Relaxed structures: SnCuO2

The amount of Sb in a sheet of SnCuO2 was varied, by putting it in place of one Cu atom in cells of 36 and 16 atoms. In each cell the atoms and the in-plane lattice relaxed.

A sheet of SnCuO2, relaxed in LDA (GPAW):
4
Lattice="3.7367 0 0 0 3.7367 0 0 0 14.5221" pbc="T T F"
Cu 1.868 1.868 6.497
O 1.868 0 6.845
O 0 1.868 6.845
Sn 0 0 8.021

Sb substituting for Cu in a sheet of SnCuO2, 11.1% Sb, relaxed in LDA (GPAW):
36
Lattice="11.2423 0 0 0 11.2423 0 0 0 14.5221" pbc="T T F"
Sb 1.874 1.874 5.737
Cu 5.628 1.874 6.499
Cu 9.361 1.874 6.499
Cu 1.874 5.628 6.499
Cu 1.874 9.361 6.499
Cu 5.625 5.625 6.591
Cu 9.365 5.625 6.591
Cu 5.625 9.365 6.591
Cu 9.365 9.365 6.591
O 1.874 0.058 6.738
O 0.058 1.874 6.738
O 3.689 1.874 6.738
O 1.874 3.689 6.738
O 5.609 0.003 6.884
O 9.38 0.003 6.884
O 7.495 1.874 6.858
O 5.609 3.744 6.884
O 9.38 3.744 6.884
O 0.003 5.609 6.884
O 3.744 5.609 6.884
O 7.495 5.617 6.934
O 1.874 7.495 6.858
O 5.617 7.495 6.934
O 9.373 7.495 6.934
O 0.003 9.38 6.884
O 3.744 9.38 6.884
O 7.495 9.373 6.934
Sn 0.01 0.01 7.996
Sn 3.738 0.01 7.996
Sn 0.01 3.738 7.996
Sn 3.738 3.738 7.996
Sn 7.495 0.02 8.055
Sn 7.495 3.728 8.055
Sn 0.02 7.495 8.055
Sn 3.728 7.495 8.055
Sn 7.495 7.495 8.101

Sb substituting for Cu in a sheet of SnCuO2, 25% Sb, relaxed in LDA (GPAW):
16
Lattice="7.5185 0 0 0 7.5185 0 0 0 14.5221" pbc="T T F"
Sb 1.88 1.88 5.815
Cu 5.639 1.88 6.498
Cu 1.88 5.639 6.498
Cu 5.639 5.639 6.732
O 1.88 0.058 6.806
O 0.058 1.88 6.806
O 3.701 1.88 6.806
O 1.88 3.701 6.806
O 5.639 0.005 6.963
O 5.639 3.754 6.963
O 0.005 5.639 6.963
O 3.754 5.639 6.963
Sn 0.017 0.017 8.054
Sn 3.742 0.017 8.054
Sn 0.017 3.742 8.054
Sn 3.742 3.742 8.054
